Relaxed structures: Nb6InSn

In Nb6InSn, one Sn atom in 4 was replaced by Al or Sb. All runs used one cell of 32 atoms, in which the atoms and the lattice relaxed.

Al substituting for Sn in Nb6InSn (Pm-3), 1 in 4, relaxed in PBE (VASP):
{"group": "Im-3", "cell": {"a": 10.607}, "sites": [["Al", "2a", 0, 0, 0], ["In", "8c", 0.25, 0.25, 0.25], ["Nb", "24g", 0, 0.2434, 0.1219], ["Nb", "24g", 0, 0.2509, 0.3763], ["Sn", "6b", 0, 0, 0.5]]}

Sb substituting for Sn in Nb6InSn (Pm-3), 1 in 4, relaxed in PBE (VASP):
{"group": "Im-3", "cell": {"a": 10.631}, "sites": [["In", "8c", 0.25, 0.25, 0.25], ["Nb", "24g", 0, 0.249, 0.1236], ["Nb", "24g", 0, 0.2504, 0.3771], ["Sb", "2a", 0, 0, 0], ["Sn", "6b", 0, 0, 0.5]]}
